Relaxed structures: Y3CuGeS7

In Y3CuGeS7, one S atom in 14 (site 3 of 3) was replaced by P or As. All runs used one cell of 24 atoms, in which the atoms and the lattice relaxed.

P substituting for S (site 3 of 3) in Y3CuGeS7 (P63), 1 in 14, spin-polarized, relaxed in HSE06:
24
Lattice="-0.0205 0.031 5.801 9.8306 0.0586 -0.0356 -4.8647 8.5491 0.0643" pbc="T T T"
Y 0.494 3.064 0.03
Ge 4.975 2.861 0.489
S 0.027 5.727 1.209
S 5.301 0.867 1.446
S 3.09 3.575 1.417
S 6.507 4.18 1.406
Cu 9.709 0.088 2.466
S 0.355 2.244 2.699
S -3.195 7.218 2.702
P 2.81 7.805 2.833
Y 2.885 1.126 2.904
Y 4.459 5.526 2.876
Y 7.472 2.093 2.972
Ge 0.037 5.734 3.389
S 4.918 2.893 4.106
S -1.548 4.493 4.335
S 1.893 4.987 4.335
S -0.323 7.711 4.343
Cu 9.802 0.088 5.362
S 2.061 0.866 5.577
S 8.085 1.504 5.611
S 4.62 6.414 5.55
Y -2.506 6.651 5.839
Y 2.077 7.511 5.764

P substituting for S (site 3 of 3) in Y3CuGeS7 (P63), 1 in 14, spin-polarized, relaxed in PBEsol (doubtful):
24
Lattice="-0.0138 0.0311 5.6704 9.7883 0.0225 -0.0236 -4.8747 8.4683 0.0579" pbc="T T T"
Ge 4.908 2.827 0.429
S 0.001 5.654 1.095
S 6.473 4.13 1.347
S 5.25 0.827 1.377
S 3.011 3.558 1.352
Cu 4.848 8.495 2.645
S 0.364 2.197 2.709
S -3.174 7.11 2.713
Y 2.875 1.095 2.796
Y 4.408 5.472 2.773
P 2.784 7.71 2.79
Y 7.433 2.011 2.851
Ge 0.023 5.682 3.275
S 4.888 2.848 3.918
S -1.559 4.406 4.21
S 1.911 4.949 4.2
S -0.341 7.666 4.233
Cu 9.769 0.057 5.394
S 2.058 0.826 5.518
S 4.556 6.332 5.511
S 8.066 1.464 5.567
Y 0.491 3.059 5.659
Y -2.529 6.556 5.666
Y 2.035 7.438 5.658

P substituting for S (site 3 of 3) in Y3CuGeS7 (P63), 1 in 14, spin-polarized, relaxed in r2SCAN:
24
Lattice="-0.0158 0.0264 5.8217 9.8631 0.0462 -0.0278 -4.8916 8.5529 0.0537" pbc="T T T"
Y 0.488 3.067 0.026
Ge 4.979 2.863 0.49
S 0.015 5.722 1.213
S 5.298 0.863 1.437
S 3.093 3.59 1.413
S 6.535 4.164 1.407
Cu 4.851 8.608 2.589
S 0.35 2.212 2.698
S -3.204 7.236 2.704
P 2.832 7.789 2.818
Y 2.898 1.132 2.916
Y 4.484 5.525 2.881
Y 7.49 2.064 2.984
Ge 0.03 5.735 3.397
S 4.937 2.887 4.126
S -1.559 4.486 4.336
S 1.897 4.981 4.332
S -0.326 7.714 4.356
Cu 4.944 8.622 5.479
S 2.045 0.858 5.592
S 8.126 1.473 5.624
S 4.643 6.414 5.578
Y 2.078 7.497 5.788
Y -2.513 6.648 5.854

As substituting for S (site 3 of 3) in Y3CuGeS7 (P63), 1 in 14, spin-polarized, relaxed in HSE06:
24
Lattice="-0.0254 0.0272 5.8461 9.8239 0.0611 -0.044 -4.8592 8.5655 0.063" pbc="T T T"
Y 0.478 3.069 0.046
Y -2.478 6.648 0.054
Ge 4.971 2.864 0.495
S 0.023 5.735 1.238
S 3.094 3.582 1.436
S 6.509 4.184 1.405
S 5.293 0.873 1.458
Cu 9.76 0.128 2.412
S 0.351 2.275 2.707
S -3.179 7.232 2.69
Y 2.877 1.132 2.935
Y 4.499 5.497 2.92
As 2.781 7.808 2.866
Y 7.471 2.123 3.003
Ge 0.026 5.731 3.425
S 4.912 2.886 4.152
S -1.568 4.507 4.382
S 1.873 4.976 4.387
S -0.334 7.714 4.381
Cu 9.782 0.086 5.338
S 2.043 0.874 5.594
S 8.07 1.501 5.631
S 4.624 6.425 5.553
Y 2.06 7.513 5.801

As substituting for S (site 3 of 3) in Y3CuGeS7 (P63), 1 in 14, spin-polarized, relaxed in PBEsol (doubtful):
24
Lattice="-0.0189 0.034 5.6977 9.7899 0.0256 -0.0322 -4.8727 8.491 0.0664" pbc="T T T"
Ge 4.912 2.835 0.431
S -0.01 5.662 1.115
S 6.48 4.146 1.34
S 5.26 0.839 1.389
S 3.02 3.568 1.362
Cu 9.764 0.058 2.566
S 0.37 2.222 2.717
S -3.168 7.131 2.715
Y 2.877 1.101 2.81
Y 4.444 5.463 2.791
As 2.735 7.721 2.816
Y 7.448 2.066 2.87
Ge 0.017 5.691 3.3
S 4.891 2.854 3.942
S -1.568 4.428 4.247
S 1.9 4.952 4.235
S -0.358 7.678 4.261
Cu 9.761 0.062 5.388
S 2.051 0.834 5.532
S 4.551 6.358 5.515
S 8.059 1.468 5.582
Y 0.48 3.063 5.696
Y -2.539 6.585 5.704
Y 2.011 7.449 5.687

As substituting for S (site 3 of 3) in Y3CuGeS7 (P63), 1 in 14, spin-polarized, relaxed in r2SCAN:
24
Lattice="-0.0201 0.0254 5.8591 9.8592 0.0537 -0.035 -4.8831 8.5709 0.056" pbc="T T T"
Y 0.476 3.073 0.041
Y -2.491 6.647 0.046
Ge 4.98 2.87 0.496
S 0.011 5.732 1.239
S 5.299 0.872 1.45
S 3.101 3.599 1.43
S 6.538 4.177 1.405
Cu 9.793 0.1 2.499
S 0.351 2.245 2.705
S -3.192 7.251 2.697
As 2.801 7.798 2.845
Y 2.894 1.139 2.941
Y 4.52 5.509 2.919
Y 7.495 2.107 3.009
Ge 0.024 5.735 3.428
S 4.934 2.889 4.164
S -1.572 4.503 4.377
S 1.881 4.974 4.379
S -0.334 7.72 4.386
Cu 4.939 8.646 5.47
S 2.034 0.866 5.607
S 8.116 1.478 5.643
S 4.649 6.436 5.58
Y 2.067 7.504 5.812
